Relaxed structures: NiBr2

In a sheet of NiBr2, every Ni atom was replaced by Mn, Co or Pd. Each began in the structure of NiBr2, and the atoms and the in-plane lattice relaxed within its symmetry.

A sheet of NiBr2, spin-polarized, relaxed in LDA (our DFT code):
3
Lattice="1.777 3.0779 0 -3.554 0 0 0 0 15.8588" pbc="T T F"
Br -1.777 1.026 6.568
Ni 0 0 7.929
Br 0 2.052 9.291

A sheet of MnBr2, spin-polarized, not the ground state, relaxed in r2SCAN (our DFT code):
3
Lattice="1.9338 3.3494 0 -3.8676 0 0 0 0 15.7867" pbc="T T F"
Br -1.934 1.116 6.385
Mn 0 0 7.893
Br 0 2.233 9.402

A sheet of MnBr2, spin-polarized, not the ground state, relaxed in LDA (our DFT code):
3
Lattice="1.866 3.232 0 -3.732 0 0 0 0 15.7867" pbc="T T F"
Br -1.866 1.077 6.404
Mn 0 0 7.893
Br 0 2.155 9.383

A sheet of PdBr2, relaxed in r2SCAN (our DFT code):
3
Lattice="1.8891 3.272 0 -3.7782 0 0 0 0 15.8751" pbc="T T F"
Br -1.889 1.091 6.454
Pd 0 0 7.938
Br 0 2.181 9.421

A sheet of PdBr2, relaxed in PBEsol (GPAW):
3
Lattice="1.8745 3.2467 0 -3.749 0 0 0 0 15.8751" pbc="T T F"
Br -1.874 1.082 6.482
Pd 0 0 7.938
Br 0 2.164 9.393

A sheet of PdBr2, relaxed in LDA (our DFT code):
3
Lattice="1.8398 3.1867 0 -3.6796 0 0 0 0 15.8751" pbc="T T F"
Br -1.84 1.062 6.488
Pd 0 0 7.938
Br 0 2.124 9.387

A sheet of PdBr2, held on the lattice of NiBr2, relaxed in r2SCAN (our DFT code):
3
Lattice="1.8322 3.1735 0 -3.6644 0 0 0 0 15.8588" pbc="T T F"
Br -1.832 1.058 6.374
Pd 0 0 7.929
Br 0 2.116 9.485

A sheet of PdBr2, held on the lattice of NiBr2, relaxed in PBEsol (GPAW):
3
Lattice="1.8049 3.1261 0 -3.6097 0 0 0 0 15.8588" pbc="T T F"
Br -1.805 1.042 6.38
Pd 0 0 7.929
Br 0 2.084 9.479

A sheet of PdBr2, held on the lattice of NiBr2, relaxed in LDA (our DFT code):
3
Lattice="1.777 3.0779 0 -3.554 0 0 0 0 15.8588" pbc="T T F"
Br -1.777 1.026 6.394
Pd 0 0 7.929
Br 0 2.052 9.465
